Relaxed structures: BaTiO3

In BaTiO3, a fraction x of the Ti atoms was replaced by Nb. Every composition used one cell of 15 atoms with 3 of these sites, and the atoms and the lattice relaxed.

BaNbO3 (R-3m), relaxed in PBE (VASP):
{"group": "R-3m", "cell": {"a": 5.838, "c": 7.155}, "sites": [["Ba", "3a", 0, 0, 0], ["Nb", "3b", 0, 0, 0.5], ["O", "9e", 0, 0.5, 0]]}
